Relaxed structures from a DFT study of Li on Ga's site in ZnInGaO4 (R3m); ordered model

They can include metastable forms, forms that only their symmetry keeps from distorting, and reference structures, such as a clean host or a free molecule. Many lattices were held, and may come from another functional.

A supercell with the defect (8 Ga, 9 In, 1 Li, 36 O and 9 Zn atoms, charge -2), relaxed in r2SCAN:
63
Lattice="-4.9757 -8.6182 0 -9.9514 0 0 3.3171 -3.8303 -8.603" pbc="T T T"
Zn -3.307 -9.554 -8.537
Zn -4.953 -6.704 -8.538
Zn -1.677 -6.712 -8.524
O -3.318 -7.66 -8.258
O -5.003 -10.544 -8.084
O -1.628 -10.545 -8.069
O -6.659 -7.676 -8.084
O 0.029 -7.675 -8.066
O -4.972 -4.754 -8.069
O -1.658 -4.754 -8.066
O -8.295 -10.534 -8.049
O 1.657 -4.788 -8.047
Ga -11.635 -10.533 -6.069
Ga -8.295 -10.535 -6.08
Ga -4.95 -10.525 -6.089
O -3.315 -9.667 -6.131
O -9.958 -9.578 -6.085
O -6.633 -9.576 -6.105
Li -3.317 -7.661 -6.08
Ga -9.969 -7.645 -6.08
Ga -6.613 -7.644 -6.089
O -8.291 -6.7 -6.09
O -5.052 -6.658 -6.132
O -1.584 -6.661 -6.121
Ga -8.287 -4.785 -6.061
Ga -4.987 -4.812 -6.069
Ga -1.653 -4.813 -6.08
O -6.636 -3.833 -6.105
O -3.321 -3.837 -6.085
O 0.004 -3.832 -6.09
O -9.927 -7.675 -4.111
O -6.654 -7.679 -4.122
O -8.279 -4.78 -4.101
O -4.992 -4.758 -4.094
O -1.658 -4.76 -4.111
O -6.615 -1.945 -4.094
O -3.312 -1.913 -4.126
O -0.025 -1.924 -4.122
O -3.325 -7.666 -4.048
In -13.27 -9.558 -3.09
In -6.632 -9.575 -3.051
In -11.63 -6.715 -3.111
In -4.96 -6.714 -3.09
In -9.949 -9.581 -3.038
In -8.285 -6.705 -3.041
In -9.949 -3.823 -3.041
In -3.32 -3.827 -3.038
In -6.628 -3.827 -2.93
O -11.584 -8.619 -1.983
O -8.285 -8.625 -1.983
O -5.001 -8.633 -1.979
O -9.965 -5.754 -2.005
O -6.62 -5.79 -1.982
O -3.304 -5.723 -1.983
O -1.66 -2.863 -1.983
O -8.324 -2.838 -1.982
O -4.932 -2.848 -1.958
Zn -11.611 -8.618 -0.022
Zn -8.29 -8.619 -0.011
Zn -4.973 -8.615 -0.016
Zn -9.958 -5.748 -0.028
Zn -3.318 -5.744 -0.022
Zn -1.659 -2.868 -0.011

A supercell with the defect (24 Ga, 25 In, 1 Li, 100 O and 25 Zn atoms, charge -2), relaxed in r2SCAN:
175
Lattice="-8.2929 -4.7879 8.603 0 9.5758 8.603 -8.2929 4.7879 -8.603" pbc="T T T"
Zn -8.293 4.788 -8.592
Ga -9.949 3.831 -6.051
Ga -6.637 3.831 -6.051
O -8.293 4.788 -6.113
Ga -8.293 6.7 -6.051
O -9.935 3.84 -4.102
O -6.652 3.84 -4.102
O -8.293 6.683 -4.102
In -13.266 1.916 -3.046
In -9.946 1.916 -3.034
In -6.641 1.916 -3.034
In -3.321 1.916 -3.046
In -11.607 4.793 -3.034
In -4.98 4.793 -3.034
In -9.955 7.654 -3.034
In -6.632 7.654 -3.034
In -8.294 10.53 -3.046
In -8.293 4.787 -2.904
O -8.293 2.826 -1.967
O -11.619 2.867 -1.99
O -4.968 2.867 -1.99
O -9.992 5.768 -1.967
O -6.595 5.768 -1.967
O -8.294 8.628 -1.99
Zn -11.611 2.872 -0.011
Zn -4.975 2.872 -0.011
Zn -8.293 8.619 -0.011
Zn -8.293 2.891 0.086
Zn -9.936 5.736 0.086
Zn -6.651 5.735 0.086
O -8.294 4.788 0.323
O -9.989 1.883 0.525
O -6.597 1.883 0.525
O -11.657 4.771 0.525
O -4.93 4.771 0.525
O -9.961 7.708 0.525
O -6.626 7.708 0.525
O -13.282 1.907 0.554
O -3.304 1.907 0.554
O -8.293 10.548 0.554
O -8.293 2.78 2.45
O -10.032 5.792 2.45
O -6.555 5.791 2.45
Ga -11.609 -0.96 2.529
Ga -8.293 -0.952 2.526
Ga -4.978 -0.96 2.529
O -13.269 -0.002 2.513
O -9.958 -0.015 2.513
O -6.629 -0.015 2.513
O -3.318 -0.002 2.513
Ga -13.256 1.922 2.528
Ga -9.926 1.923 2.511
Ga -6.66 1.923 2.511
Ga -3.331 1.922 2.528
O -14.929 2.873 2.513
O -11.606 2.875 2.5
O -4.981 2.875 2.5
O -1.658 2.873 2.513
Ga -14.929 4.79 2.529
Ga -11.591 4.806 2.511
Li -8.294 4.788 2.51
Ga -4.996 4.805 2.512
Ga -1.658 4.79 2.529
O -13.285 5.748 2.513
O -3.302 5.748 2.513
Ga -9.958 7.634 2.511
Ga -6.629 7.634 2.512
Ga -13.265 7.658 2.526
Ga -3.322 7.658 2.526
O -11.621 8.631 2.513
O -8.293 8.612 2.5
O -4.966 8.63 2.513
Ga -11.613 10.533 2.529
Ga -8.293 10.518 2.528
Ga -4.974 10.533 2.529
O -9.953 11.491 2.513
O -6.633 11.491 2.513
O -11.615 -0.96 4.485
O -8.293 -0.962 4.485
O -4.972 -0.96 4.485
O -13.266 1.916 4.477
O -9.97 1.902 4.48
O -6.617 1.902 4.48
O -3.32 1.916 4.477
O -14.931 4.784 4.485
O -11.631 4.778 4.48
O -8.294 4.787 4.542
O -4.957 4.778 4.48
O -1.656 4.784 4.485
O -13.273 7.662 4.485
O -9.954 7.682 4.48
O -6.633 7.682 4.48
O -3.314 7.662 4.485
O -11.61 10.538 4.485
O -8.293 10.53 4.477
O -4.977 10.538 4.485
In -9.952 0.01 5.549
In -6.635 0.01 5.549
In -11.607 2.875 5.55
In -8.294 2.899 5.493
In -4.98 2.875 5.549
In -13.26 5.74 5.549
In -9.929 5.731 5.493
In -6.659 5.731 5.493
In -3.327 5.74 5.549
In -11.602 8.612 5.549
In -8.294 8.613 5.549
In -4.985 8.612 5.549
In -8.293 -2.87 5.564
In -14.925 8.616 5.564
In -1.662 8.616 5.564
O -9.95 -1.912 6.621
O -6.637 -1.912 6.621
O -11.604 0.956 6.616
O -8.293 0.974 6.604
O -4.983 0.956 6.616
O -13.267 3.836 6.616
O -9.973 3.818 6.625
O -6.614 3.818 6.625
O -3.32 3.836 6.616
O -14.924 6.702 6.621
O -11.597 6.695 6.604
O -8.294 6.727 6.625
O -4.991 6.694 6.604
O -1.663 6.702 6.621
O -13.267 9.572 6.621
O -9.956 9.571 6.616
O -6.631 9.57 6.616
O -3.32 9.572 6.621
Zn -9.949 -1.912 8.599
Zn -6.638 -1.912 8.599
Zn -11.603 0.961 8.587
Zn -8.294 0.971 8.571
Zn -4.984 0.961 8.587
Zn -13.262 3.835 8.587
Zn -9.95 3.831 8.575
Zn -6.637 3.831 8.575
Zn -3.325 3.835 8.587
Zn -14.923 6.704 8.599
Zn -11.598 6.696 8.571
Zn -8.293 6.7 8.575
Zn -4.988 6.696 8.571
Zn -1.664 6.704 8.599
Zn -13.267 9.571 8.599
Zn -9.953 9.567 8.587
Zn -6.634 9.567 8.587
Zn -3.319 9.571 8.599
O -8.293 -2.87 9.166
O -9.936 0.003 9.156
O -6.651 0.003 9.156
O -11.603 2.877 9.16
O -8.293 2.877 9.167
O -4.984 2.877 9.16
O -9.948 5.743 9.167
O -6.639 5.743 9.167
O -13.258 5.757 9.156
O -3.328 5.757 9.156
O -14.925 8.616 9.166
O -11.616 8.603 9.156
O -8.293 8.609 9.16
O -4.971 8.603 9.156
O -1.662 8.616 9.166
O -8.293 0.962 11.128
Ga -8.293 2.874 11.134
O -9.951 3.831 11.128
O -6.636 3.831 11.128
Ga -9.95 5.744 11.134
Ga -6.637 5.744 11.134
O -11.606 6.7 11.128
O -8.293 6.701 11.128
O -4.981 6.7 11.128
O -8.293 2.875 13.094
O -9.949 5.744 13.094
O -6.637 5.744 13.094
O -8.294 4.788 15.234

A supercell with the defect (8 Ga, 9 In, 1 Li, 36 O and 9 Zn atoms, charge -2), relaxed in HSE06:
63
Lattice="-4.9688 -8.6062 0 -9.9376 0 0 3.3125 -3.825 -8.6122" pbc="T T T"
Zn -3.305 -9.542 -8.558
Zn -4.948 -6.696 -8.558
Zn -1.677 -6.705 -8.542
O -3.316 -7.651 -8.258
O -8.285 -10.52 -8.052
O -4.997 -10.531 -8.088
O -1.629 -10.532 -8.074
O -6.651 -7.667 -8.088
O 0.026 -7.665 -8.071
O 1.653 -4.782 -8.05
O -4.968 -4.749 -8.074
O -1.658 -4.749 -8.071
Ga -11.623 -10.52 -6.075
Ga -8.286 -10.522 -6.084
Ga -4.945 -10.513 -6.093
O -3.314 -9.668 -6.128
O -9.947 -9.565 -6.088
O -6.626 -9.564 -6.107
Li -3.316 -7.652 -6.081
Ga -9.958 -7.634 -6.085
Ga -6.607 -7.633 -6.093
O -8.283 -6.692 -6.093
O -5.059 -6.644 -6.129
O -1.575 -6.647 -6.119
Ga -8.279 -4.78 -6.067
Ga -4.984 -4.807 -6.075
Ga -1.652 -4.808 -6.085
O -6.63 -3.829 -6.104
O -3.319 -3.833 -6.088
O 0.001 -3.828 -6.093
O -9.915 -7.667 -4.112
O -6.648 -7.67 -4.123
O -8.273 -4.777 -4.107
O -4.984 -4.753 -4.097
O -1.659 -4.754 -4.113
O -6.608 -1.94 -4.097
O -3.311 -1.912 -4.13
O -0.029 -1.923 -4.123
O -3.323 -7.656 -4.044
In -6.626 -9.563 -3.061
In -13.254 -9.546 -3.1
In -11.616 -6.707 -3.12
In -8.276 -6.697 -3.052
In -4.956 -6.706 -3.1
In -9.938 -3.819 -3.052
In -9.938 -9.569 -3.047
In -6.621 -3.823 -2.953
In -3.318 -3.823 -3.047
O -11.57 -8.608 -1.997
O -8.276 -8.615 -1.997
O -4.997 -8.623 -1.994
O -6.614 -5.779 -2.002
O -9.952 -5.746 -2.02
O -3.302 -5.716 -1.997
O -1.661 -2.86 -1.997
O -8.311 -2.839 -2.002
O -4.93 -2.847 -1.977
Zn -11.596 -8.607 -0.03
Zn -8.281 -8.608 -0.018
Zn -4.968 -8.604 -0.025
Zn -9.945 -5.741 -0.035
Zn -3.315 -5.738 -0.03
Zn -1.659 -2.866 -0.019

A supercell with the defect (8 Ga, 9 In, 1 Li, 36 O and 9 Zn atoms, charge -2), relaxed in PBEsol:
63
Lattice="-4.9748 -8.6167 0 -9.9497 0 0 3.3166 -3.8296 -8.5971" pbc="T T T"
Zn -3.309 -9.552 -8.536
Zn -4.954 -6.704 -8.536
Zn -1.68 -6.713 -8.521
O -3.32 -7.659 -8.248
O -5.002 -10.543 -8.083
O -1.631 -10.543 -8.068
O -6.659 -7.675 -8.083
O 0.026 -7.674 -8.066
O -4.973 -4.755 -8.068
O -1.659 -4.756 -8.066
O -8.296 -10.533 -8.048
O 1.654 -4.788 -8.047
Ga -11.639 -10.532 -6.067
Ga -8.296 -10.535 -6.078
Ga -4.948 -10.525 -6.087
O -3.318 -9.663 -6.131
O -9.96 -9.576 -6.084
O -6.632 -9.575 -6.105
Li -3.319 -7.661 -6.082
Ga -9.971 -7.641 -6.078
Ga -6.613 -7.641 -6.087
O -8.292 -6.7 -6.089
O -5.051 -6.661 -6.132
O -1.591 -6.664 -6.12
Ga -8.288 -4.786 -6.059
Ga -4.99 -4.815 -6.067
Ga -1.653 -4.816 -6.078
O -6.638 -3.834 -6.105
O -3.323 -3.84 -6.085
O 0.002 -3.833 -6.089
O -9.929 -7.675 -4.108
O -6.654 -7.678 -4.119
O -3.327 -7.666 -4.052
O -8.28 -4.781 -4.098
O -4.994 -4.759 -4.092
O -1.661 -4.762 -4.109
O -6.618 -1.946 -4.091
O -3.315 -1.914 -4.125
O -0.027 -1.925 -4.119
In -13.27 -9.556 -3.087
In -6.634 -9.575 -3.051
In -11.632 -6.716 -3.107
In -4.961 -6.715 -3.086
In -9.951 -9.581 -3.038
In -8.286 -6.705 -3.04
In -9.949 -3.824 -3.04
In -3.323 -3.828 -3.038
In -6.63 -3.828 -2.93
O -11.585 -8.619 -1.983
O -8.286 -8.625 -1.984
O -5.002 -8.633 -1.978
O -9.966 -5.754 -2.005
O -6.621 -5.79 -1.98
O -3.307 -5.724 -1.983
O -1.663 -2.864 -1.984
O -8.324 -2.839 -1.98
O -4.934 -2.849 -1.957
Zn -11.61 -8.618 -0.024
Zn -8.29 -8.618 -0.014
Zn -4.974 -8.615 -0.018
Zn -9.958 -5.748 -0.029
Zn -3.32 -5.744 -0.024
Zn -1.661 -2.868 -0.014
